BaCuPbO4 (I4mm)

BaCuPbO4 was built from SrCuPbO4 (I4mm; itself made from Sr2CuO4 by substitution) by replacing Sr by Ba.

PBEsol: plane-wave DFT (VASP), gave the structure
SevenNet-l3i5: machine-learned potential, relaxed for itself

Computing times, on virtual CPUs of a shared server
Method | k-points | One run
PBEsol (VASP) | 11×11×11 | 2.3 min on 2 CPUs
r2SCAN (VASP) | 11×11×11 | 9.6 min on 4 CPUs
SevenNet-l3i5 | n/a | under 1 s on 1 CPU
One run is the wall time to compute the 7-atom cell from scratch, at fixed geometry with those k-points, plus any analysis of its bands, orbitals and charges, which differs between methods.

A machine-learned potential finds that this structure, once disturbed, distorts and gains at least 7 meV per atom. The density of states is a broadened average over interpolated bands, and can be 20% or more from the value at the Fermi level itself.

Property | Method and value
Formation energy (eV/atom) | PBEsol gives −1.317, SevenNet-l3i5 gives −1.227
Volume per atom (Å³) | PBEsol gives 13.73, SevenNet-l3i5 gives 14.79
Density of states at E_F (states/eV per atom) | PBEsol gives 0.38

It has no band gap in PBEsol, and the states at the Fermi level are mainly O p.

At 0 K, SevenNet-l3i5 finds it unstable, with imaginary vibration at the zone centre (down to 47i cm⁻¹).

The crystal is tetragonal (I4mm). Its primitive cell in POSCAR format:
BaCuPbO4
1.0
0 -3.9134 0
-3.9134 0 0
1.9567 -1.9567 -6.2763
O Cu Ba Pb
4 1 1 1
Direct
0.4897 0.0103 0.0206
0.159 0.841 0.682
0.8491 0.1509 0.3017
0.9897 0.5103 0.0206
0.0011 0.9989 0.9978
0.6472 0.3528 0.7056
0.3642 0.6358 0.2716